Relaxed structures: ZnSiAs2

The amount of Ga in ZnSiAs2 was varied, by putting it in place of one Si atom in cells of 32 and 16 atoms. In each cell the atoms and the lattice relaxed.

Ga substituting for Si in ZnSiAs2 (I-42d), 12.5% Ga, relaxed in r2SCAN (VASP):
{"group": "I-4", "cell": {"a": 7.906, "c": 22.096}, "sites": [["As", "8g", 0.0059, 0.7486, 0.685], ["As", "8g", 0.0061, 0.7443, 0.1878], ["As", "8g", 0.0062, 0.2478, 0.4396], ["As", "8g", 0.0066, 0.2417, 0.9364], ["Ga", "2d", 0, 0.5, 0.75], ["Si", "2a", 0, 0, 0], ["Si", "2b", 0, 0, 0.5], ["Si", "2c", 0, 0.5, 0.25], ["Si", "8g", 0.2463, 0.2499, 0.3753], ["Zn", "4e", 0, 0, 0.2511], ["Zn", "4f", 0, 0.5, 0.5032], ["Zn", "8g", 0.2464, 0.7496, 0.3757]]}

Ga substituting for Si in ZnSiAs2 (I-42d), 12.5% Ga, relaxed in PBEsol (VASP):
{"group": "I-4", "cell": {"a": 7.889, "c": 22.089}, "sites": [["As", "8g", 0.0047, 0.7493, 0.6852], ["As", "8g", 0.0049, 0.2428, 0.9362], ["As", "8g", 0.0051, 0.7455, 0.1878], ["As", "8g", 0.0052, 0.2491, 0.4396], ["Ga", "2d", 0, 0.5, 0.75], ["Si", "2a", 0, 0, 0], ["Si", "2b", 0, 0, 0.5], ["Si", "2c", 0, 0.5, 0.25], ["Si", "8g", 0.2464, 0.2498, 0.3752], ["Zn", "4e", 0, 0, 0.2511], ["Zn", "4f", 0, 0.5, 0.5033], ["Zn", "8g", 0.2458, 0.7494, 0.3755]]}

Ga substituting for Si in ZnSiAs2 (I-42d), 25% Ga, relaxed in r2SCAN (VASP):
16
Lattice="-2.8196 2.8017 -5.5163 2.8196 -2.8017 -5.5163 -5.6158 -5.5801 0" pbc="T T T"
Ga -2.802 -5.586 -8.243
Zn -5.622 -2.784 -8.246
As -4.253 -4.226 -6.85
As -1.398 -1.341 -6.925
Zn -2.809 -2.776 -5.516
Si -5.598 -0.002 -5.512
Si -0.03 0.013 -5.512
Zn -2.819 2.788 -5.516
As -6.992 -4.204 -4.161
As -4.251 -1.364 -4.161
As -1.329 -4.2 -4.148
As 1.341 -1.392 -4.148
Si 0.006 -2.796 -2.767
Zn -2.814 0.006 -2.782
As -1.41 -1.449 -1.409
As -4.171 -4.144 -1.334

Ga substituting for Si in ZnSiAs2 (I-42d), 25% Ga, relaxed in PBEsol (VASP):
16
Lattice="-2.8109 2.7923 -5.5196 2.8109 -2.7923 -5.5196 -5.6013 -5.5641 0" pbc="T T T"
Zn -5.606 -2.777 -8.251
Ga -2.795 -5.569 -8.248
As -4.237 -4.202 -6.857
As -1.393 -1.349 -6.928
Zn -2.798 -2.767 -5.52
Si -5.583 -0.004 -5.515
Si -0.029 0.015 -5.515
Zn -2.813 2.777 -5.52
As -6.984 -4.188 -4.16
As -4.229 -1.366 -4.16
As -1.341 -4.188 -4.15
As 1.351 -1.387 -4.15
Si 0.005 -2.787 -2.77
Zn -2.806 0.005 -2.785
As -1.408 -1.433 -1.409
As -4.165 -4.144 -1.337
